Relaxed structures: YAuOSe

In YAuOSe, every Se atom was replaced by S or Te. Each began in the structure of YAuOSe, and the atoms and the lattice relaxed within its symmetry.

YAuOSe (Cmme), relaxed in HSE06 (VASP):
{"group": "Cmme", "cell": {"a": 5.599, "b": 5.628, "c": 9.536}, "sites": [["Au", "4e", 0.25, 0.25, 0], ["O", "4b", 0.25, 0, 0.5], ["Se", "4g", 0, 0.25, 0.2191], ["Y", "4g", 0, 0.25, 0.6124]]}

YAuOSe (Cmme), relaxed in PBEsol (VASP):
{"group": "Cmme", "cell": {"a": 5.548, "b": 5.562, "c": 9.448}, "sites": [["Au", "4e", 0.25, 0.25, 0], ["O", "4b", 0.25, 0, 0.5], ["Se", "4g", 0, 0.25, 0.2217], ["Y", "4g", 0, 0.25, 0.6151]]}

YAuOS (Cmme), relaxed in HSE06 (VASP):
{"group": "Cmme", "cell": {"a": 5.575, "b": 5.604, "c": 9.034}, "sites": [["Au", "4e", 0.25, 0.25, 0], ["O", "4b", 0.25, 0, 0.5], ["S", "4g", 0, 0.25, 0.2143], ["Y", "4g", 0, 0.25, 0.6189]]}

YAuOS (Cmme), relaxed in r2SCAN (VASP):
{"group": "Cmme", "cell": {"a": 5.57, "b": 5.599, "c": 9.053}, "sites": [["Au", "4e", 0.25, 0.25, 0], ["O", "4b", 0.25, 0, 0.5], ["S", "4g", 0, 0.25, 0.2155], ["Y", "4g", 0, 0.25, 0.6204]]}

YAuOTe (Cmme), relaxed in PBEsol (VASP):
{"group": "Cmme", "cell": {"a": 5.628, "b": 5.643, "c": 10.21}, "sites": [["Au", "4e", 0.25, 0.25, 0], ["O", "4b", 0.25, 0, 0.5], ["Te", "4g", 0, 0.25, 0.2224], ["Y", "4g", 0, 0.25, 0.6038]]}

YAuOTe (Cmme), relaxed in r2SCAN (VASP):
{"group": "Cmme", "cell": {"a": 5.687, "b": 5.717, "c": 10.317}, "sites": [["Au", "4e", 0.25, 0.25, 0], ["O", "4b", 0.25, 0, 0.5], ["Te", "4g", 0, 0.25, 0.2209], ["Y", "4g", 0, 0.25, 0.6026]]}

YAuOTe (Cmme), held on the lattice of YAuOSe, relaxed in HSE06 (VASP):
{"group": "Cmme", "cell": {"a": 5.599, "b": 5.628, "c": 9.536}, "sites": [["Au", "4e", 0.25, 0.25, 0], ["O", "4b", 0.25, 0, 0.5], ["Te", "4g", 0, 0.25, 0.2287], ["Y", "4g", 0, 0.25, 0.6083]]}

YAuOTe (Cmme), held on the lattice of YAuOSe, relaxed in PBEsol (VASP):
{"group": "Cmme", "cell": {"a": 5.548, "b": 5.562, "c": 9.448}, "sites": [["Au", "4e", 0.25, 0.25, 0], ["O", "4b", 0.25, 0, 0.5], ["Te", "4g", 0, 0.25, 0.2311], ["Y", "4g", 0, 0.25, 0.6108]]}

YAuOTe (Cmme), held on the lattice of YAuOSe, relaxed in r2SCAN (VASP):
{"group": "Cmme", "cell": {"a": 5.593, "b": 5.623, "c": 9.57}, "sites": [["Au", "4e", 0.25, 0.25, 0], ["O", "4b", 0.25, 0, 0.5], ["Te", "4g", 0, 0.25, 0.229], ["Y", "4g", 0, 0.25, 0.6094]]}
